Relaxed structures: Co2PdNi6

Films of Co2PdNi6 with (001) faces were cut to different thicknesses. Each has the bulk's composition, and bare surfaces. Indices refer to the conventional cell of the ordered crystal (C2/m). The in-plane lattice was held at the bulk's, and all atoms relaxed.

Co2PdNi6 (C2/m), spin-polarized, relaxed in PBEsol:
{"group": "C2/m", "cell": {"a": 7.888, "b": 3.503, "c": 7.496, "beta": 108.41}, "sites": [["Co", "4i", 0.1753, 0.5, 0.2338], ["Ni", "4i", 0.0016, 0, 0.3384], ["Ni", "4i", 0.1657, 0.5, 0.8808], ["Ni", "4i", 0.1673, 0.5, 0.5534], ["Pd", "2a", 0, 0, 0]]}

The (001) surface of Co2PdNi6 (C2/m), 7.1 Å film, spin-polarized, relaxed in PBEsol:
9
Lattice="3.5029 0 0 -1.7514 3.9441 0 0 0 19.3523" pbc="T T F"
Ni 0 3.92 6.624
Ni 0 1.562 7.3
Co 1.751 3.154 7.948
Ni 1.751 0.78 8.828
Pd 0 2.367 9.676
Ni 0 0.01 10.524
Co 1.751 1.58 11.404
Ni 0 3.172 12.052
Ni 0 0.814 12.729

The (001) surface of Co2PdNi6 (C2/m), 14.2 Å film, spin-polarized, relaxed in PBEsol:
18
Lattice="3.5029 0 0 -1.7514 3.9441 0 0 0 26.4649" pbc="T T F"
Ni 0 3.914 6.621
Ni 0 1.553 7.304
Co 1.751 3.143 7.936
Ni 1.751 0.781 8.829
Pd 0 2.377 9.686
Ni 0 0.013 10.526
Co 1.751 1.535 11.335
Ni 0 3.157 12.087
Ni 0 0.799 12.849
Ni 1.751 2.357 13.616
Ni 1.751 0 14.378
Co 0 1.621 15.13
Ni 1.751 3.144 15.939
Pd 1.751 0.779 16.779
Ni 0 2.376 17.635
Co 0 0.014 18.529
Ni 1.751 1.604 19.161
Ni 0 3.187 19.843

The (001) surface of Co2PdNi6 (C2/m), 21.3 Å film, spin-polarized, relaxed in PBEsol:
27
Lattice="3.5029 0 0 -1.7514 3.9441 0 0 0 33.5775" pbc="T T F"
Ni 0 3.922 6.627
Ni 0 1.559 7.309
Co 1.751 3.15 7.939
Ni 1.751 0.789 8.834
Pd 0 2.385 9.69
Ni 0 0.019 10.528
Co 1.751 1.538 11.334
Ni 0 3.16 12.089
Ni 0 0.801 12.851
Ni 1.751 2.358 13.615
Ni 1.751 0.002 14.383
Co 0 1.62 15.125
Ni 1.751 3.145 15.941
Pd 1.751 0.79 16.789
Ni 0 2.379 17.637
Co 1.751 3.904 18.452
Ni 1.751 1.578 19.195
Ni 0 3.166 19.963
Ni 0 0.779 20.726
Ni 1.751 2.364 21.489
Co 1.751 0.042 22.243
Ni 0 1.561 23.05
Pd 1.751 3.139 23.888
Ni 1.751 0.791 24.743
Co 0 2.374 25.638
Ni 0 0.02 26.268
Ni 1.751 1.602 26.951
